Relaxed structures: CoAg

Hydrostatic pressure was applied to CoAg. The atoms and the lattice relaxed at each pressure.

CoAg (R-3m), at 2 GPa, spin-polarized, relaxed in PBEsol (VASP) (doubtful):
{"group": "R-3m", "cell": {"a": 2.661, "c": 13.247}, "sites": [["Ag", "3a", 0, 0, 0], ["Co", "3b", 0, 0, 0.5]]}

CoAg (R-3m), at 4 GPa, spin-polarized, relaxed in PBEsol (VASP) (doubtful):
{"group": "R-3m", "cell": {"a": 2.652, "c": 13.183}, "sites": [["Ag", "3a", 0, 0, 0], ["Co", "3b", 0, 0, 0.5]]}

CoAg (R-3m), at 6 GPa, spin-polarized, relaxed in PBEsol (VASP) (doubtful):
{"group": "R-3m", "cell": {"a": 2.643, "c": 13.123}, "sites": [["Ag", "3a", 0, 0, 0], ["Co", "3b", 0, 0, 0.5]]}

CoAg (R-3m), at 8 GPa, spin-polarized, relaxed in PBEsol (VASP) (doubtful):
{"group": "R-3m", "cell": {"a": 2.635, "c": 13.069}, "sites": [["Ag", "3a", 0, 0, 0], ["Co", "3b", 0, 0, 0.5]]}

CoAg (R-3m), at 8 GPa, spin-polarized, relaxed in r2SCAN (our DFT code):
{"group": "R-3m", "cell": {"a": 2.649, "c": 13.482}, "sites": [["Ag", "3a", 0, 0, 0], ["Co", "3b", 0, 0, 0.5]]}
